Computed properties of Tl2VCl3F3 (Fmm2)

This crystal was modelled from Tl2VF6 (Fm-3m) by replacing 50% of the F by Cl in an ordered pattern.

How was it computed?
The geometry is from r2SCAN (VASP, 520 eV cutoff) under symmetry constraints. Single-point runs followed with the hybrid HSE06 (VASP). Values from PBEsol (GPAW) follow a separate relaxation.

Computing times, on virtual CPUs of a shared Intel Xeon server
Method | k-points | One run
r2SCAN (VASP) | 7×7×7 | not given
r2SCAN (GPAW) | 7×7×7 | 14 min on 8 CPUs
PBEsol (GPAW) | 7×7×7 | 5.1 min on 8 CPUs
SCAN+rVV10 (VASP) | 7×7×7 | not given
SCAN (VASP) | 7×7×7 | not given
HSE06 (VASP) | 4×4×4 | not given
One run is the wall time to compute the 9-atom cell from scratch, at fixed geometry with those k-points, plus any analysis of its bands, orbitals and charges, which differs between methods.

A machine-learned potential finds that this structure, once disturbed, distorts and gains at least 10 meV per atom. Spin-orbit coupling is left out of the properties listed below, though the crystal holds Tl. The spins were started parallel, and another order may lie lower.

What does the calculation predict?
Property | Method and value
Band gap (eV) | r2SCAN gives 0.66, HSE06 gives 2.08, PBEsol gives 0.00
Formation energy (eV/atom) | r2SCAN gives −2.037, PBEsol gives −1.767
Spin moment per atom (μB) | r2SCAN gives 0.11, HSE06 gives 0.11, PBEsol gives 0.11
Volume per atom (Å³) | r2SCAN gives 22.76, PBEsol gives 22.02

In r2SCAN the valence edge is mainly V d and Cl p; the conduction edge is mainly V d. The machine-learned potential PET-OMat-S disagrees on the volume per atom, giving 24.71 Å³. PBEsol+DMFT in the program w2dynamics has no result, as its self-consistent loop didn't settle.

What is known of its stability?
At 0 K, the machine-learned potential PET-OMat-S finds it unstable, with imaginary vibration at the zone centre (down to 44i cm⁻¹).

Where are the atoms?
The crystal is orthorhombic, Fmm2 (No. 42), with a = 8.666 Å, b = 9.534 Å, c = 9.918 Å. Its sites are F 8d (0.294, 0, 0.497), 4a (0, 0, 0.804); Cl 4a (0, 0, 0.231), 8c (0, 0.253, 0.493); V 4a (0, 0, 0.991); Tl 8b (1/4, 1/4, 0.246).